Hexagonal Pd3Si2 from first principles

This crystal was modelled from Ru3Ge2 (P-6m2; itself made from Co3Ge2 by substitution) by replacing Ge by Si, then replacing Ru by Pd.

We optimised the atoms and lattice with plane-wave PBEsol in VASP, keeping the symmetry. For comparison we relaxed it with the machine-learned potential PET-OMat-S and LAK (VASP).

Computing times, on virtual CPUs of a shared Intel Xeon server
Method | k-points | One run
PBEsol (VASP) | 10×10×7 | 35 s on 1 CPU
LAK (VASP) | 10×10×7 | 2.4 min on 2 CPUs
PET-OMat-S | n/a | under 1 s on 1 CPU
One run is the wall time to compute the 5-atom cell from scratch, at fixed geometry with those k-points, plus any analysis of its bands, orbitals and charges, which differs between methods.

A machine-learned potential finds that this structure, once disturbed, distorts and gains at least 167 meV per atom. The density of states is a broadened average over interpolated bands, and can be 20% or more from the value at the Fermi level itself.

The crystal is hexagonal, P-6m2 (No. 187), with a = 3.979 Å, c = 5.528 Å. Its sites are Si 1a (0, 0, 0), 1d (1/3, 2/3, 1/2); Pd 2i (2/3, 1/3, 0.234), 1b (0, 0, 1/2).

Property | Method and value
Formation energy (eV/atom) | PBEsol gives −0.431, PET-OMat-S gives −0.384
Volume per atom (Å³) | PBEsol gives 15.16, PET-OMat-S gives 15.81, LAK gives 16.33
Density of states at E_F (states/eV per atom) | PBEsol gives 0.47, LAK gives 0.36
Highest phonon at Γ (cm⁻¹) | PBEsol gives 405, PET-OMat-S gives 398

It has no band gap in PBEsol, and the states at the Fermi level are mainly Pd d.

At 0 K, PBEsol finds it unstable against strain.